Relaxed structures: VGa2O4

In VGa2O4, every V atom was replaced by Nb or Ta. Each began in the structure of VGa2O4, and the atoms and the lattice relaxed within its symmetry.

VGa2O4 (Imma), spin-polarized, relaxed in PBEsol (VASP):
{"group": "Imma", "cell": {"a": 5.82, "b": 5.991, "c": 8.48}, "sites": [["Ga", "4a", 0, 0, 0], ["Ga", "4e", 0, 0.25, 0.6293], ["O", "8h", 0, 0.0062, 0.2374], ["O", "8i", 0.2334, 0.25, 0.0043], ["V", "4c", 0.25, 0.25, 0.25]]}

NbGa2O4 (Imma), unstable to distortion according to a learned potential, relaxed in PBEsol (VASP):
{"group": "Imma", "cell": {"a": 5.593, "b": 6.406, "c": 8.926}, "sites": [["Ga", "4a", 0, 0, 0], ["Ga", "4e", 0, 0.25, 0.6351], ["Nb", "4c", 0.25, 0.25, 0.25], ["O", "8h", 0, 0.0045, 0.7716], ["O", "8i", 0.2367, 0.25, 0.0148]]}

TaGa2O4 (Imma), unstable to distortion according to a learned potential, relaxed in PBEsol (VASP):
{"group": "Imma", "cell": {"a": 6.047, "b": 7.087, "c": 8.999}, "sites": [["Ga", "4a", 0, 0, 0], ["Ga", "4e", 0, 0.25, 0.3648], ["O", "8h", 0, 0.0618, 0.7565], ["O", "8i", 0.2274, 0.25, 0.9717], ["Ta", "4d", 0.25, 0.25, 0.75]]}

TaGa2O4 (Imma), held on the lattice of VGa2O4, relaxed in r2SCAN (VASP):
{"group": "Imma", "cell": {"a": 5.862, "b": 6.0, "c": 8.441}, "sites": [["Ga", "4a", 0, 0, 0], ["Ga", "4e", 0, 0.25, 0.6209], ["O", "8h", 0, 0.0134, 0.7657], ["O", "8i", 0.2277, 0.25, 0.0034], ["Ta", "4c", 0.25, 0.25, 0.25]]}

TaGa2O4 (Imma), held on the lattice of VGa2O4, relaxed in PBEsol (VASP):
{"group": "Imma", "cell": {"a": 5.82, "b": 5.991, "c": 8.48}, "sites": [["Ga", "4a", 0, 0, 0], ["Ga", "4e", 0, 0.25, 0.6212], ["O", "8h", 0, 0.0113, 0.7648], ["O", "8i", 0.2302, 0.25, 0.006], ["Ta", "4c", 0.25, 0.25, 0.25]]}
